Relaxed structures: RbLi3Ga4H4

In RbLi3Ga4H4, every Ga atom was replaced by Al or In. Each began in the structure of RbLi3Ga4H4, and the atoms and the lattice relaxed within its symmetry.

RbLi3Ga4H4 (Pm), relaxed in PBEsol (VASP):
{"group": "Pm", "cell": {"a": 6.978, "b": 4.324, "c": 7.309, "beta": 100.06}, "sites": [["Ga", "1a", 0.974, 0, 0.6651], ["Ga", "1a", 0.9862, 0, 0.3186], ["Ga", "1b", 0.0531, 0.5, 0.1578], ["Ga", "1b", 0.8995, 0.5, 0.8187], ["H", "1a", 0.2167, 0, 0.7589], ["H", "1a", 0.741, 0, 0.2501], ["H", "1b", 0.2894, 0.5, 0.1491], ["H", "1b", 0.6727, 0.5, 0.862], ["Li", "1a", 0.1867, 0, 0.0125], ["Li", "1a", 0.7734, 0, 0.9837], ["Li", "1b", 0.8504, 0.5, 0.4411], ["Rb", "1b", 0.3569, 0.5, 0.5824]]}

RbLi3Ga4H4 (Pm), relaxed in r2SCAN (GPAW):
{"group": "Pm", "cell": {"a": 7.065, "b": 4.359, "c": 7.375, "beta": 99.32}, "sites": [["Ga", "1a", 0.9735, 0, 0.6657], ["Ga", "1a", 0.9855, 0, 0.3189], ["Ga", "1b", 0.0507, 0.5, 0.1565], ["Ga", "1b", 0.8994, 0.5, 0.8204], ["H", "1a", 0.2162, 0, 0.7578], ["H", "1a", 0.7401, 0, 0.2522], ["H", "1b", 0.2874, 0.5, 0.1453], ["H", "1b", 0.6709, 0.5, 0.8631], ["Li", "1a", 0.187, 0, 0.0106], ["Li", "1a", 0.7708, 0, 0.9867], ["Li", "1b", 0.857, 0.5, 0.4461], ["Rb", "1b", 0.3617, 0.5, 0.5766]]}

RbLi3Al4H4 (Pm), unstable to distortion according to a learned potential, relaxed in r2SCAN (GPAW):
{"group": "Pm", "cell": {"a": 7.114, "b": 4.545, "c": 7.633, "beta": 100.5}, "sites": [["Al", "1a", 0.9693, 0, 0.6636], ["Al", "1a", 0.9807, 0, 0.3137], ["Al", "1b", 0.0632, 0.5, 0.1605], ["Al", "1b", 0.8939, 0.5, 0.8212], ["H", "1a", 0.2091, 0, 0.7564], ["H", "1a", 0.7415, 0, 0.233], ["H", "1b", 0.2983, 0.5, 0.1582], ["H", "1b", 0.6721, 0.5, 0.8694], ["Li", "1a", 0.1812, 0, 0.0036], ["Li", "1a", 0.7693, 0, 0.9846], ["Li", "1b", 0.8587, 0.5, 0.4449], ["Rb", "1b", 0.3627, 0.5, 0.5909]]}

RbLi3Al4H4 (Pm), held on the lattice of RbLi3Ga4H4, relaxed in PBEsol (VASP):
{"group": "Pm", "cell": {"a": 6.979, "b": 4.324, "c": 7.309, "beta": 100.07}, "sites": [["Al", "1a", 0.0027, 0, 0.3205], ["Al", "1a", 0.968, 0, 0.6658], ["Al", "1b", 0.0685, 0.5, 0.1485], ["Al", "1b", 0.8713, 0.5, 0.8139], ["H", "1a", 0.2129, 0, 0.7643], ["H", "1a", 0.7521, 0, 0.2505], ["H", "1b", 0.3017, 0.5, 0.1125], ["H", "1b", 0.6586, 0.5, 0.8939], ["Li", "1a", 0.2118, 0, 0.0126], ["Li", "1a", 0.7649, 0, 0.9926], ["Li", "1b", 0.829, 0.5, 0.4232], ["Rb", "1b", 0.3585, 0.5, 0.6016]]}

RbLi3Al4H4 (Pm), held on the lattice of RbLi3Ga4H4, relaxed in r2SCAN (GPAW):
{"group": "Pm", "cell": {"a": 7.045, "b": 4.358, "c": 7.376, "beta": 99.04}, "sites": [["Al", "1a", 0.9696, 0, 0.6662], ["Al", "1a", 0.9925, 0, 0.3173], ["Al", "1b", 0.0659, 0.5, 0.1528], ["Al", "1b", 0.8796, 0.5, 0.8185], ["H", "1a", 0.2103, 0, 0.758], ["H", "1a", 0.748, 0, 0.2503], ["H", "1b", 0.2982, 0.5, 0.125], ["H", "1b", 0.6626, 0.5, 0.8865], ["Li", "1a", 0.1971, 0, 0.0055], ["Li", "1a", 0.7633, 0, 0.993], ["Li", "1b", 0.8464, 0.5, 0.4369], ["Rb", "1b", 0.3664, 0.5, 0.5902]]}
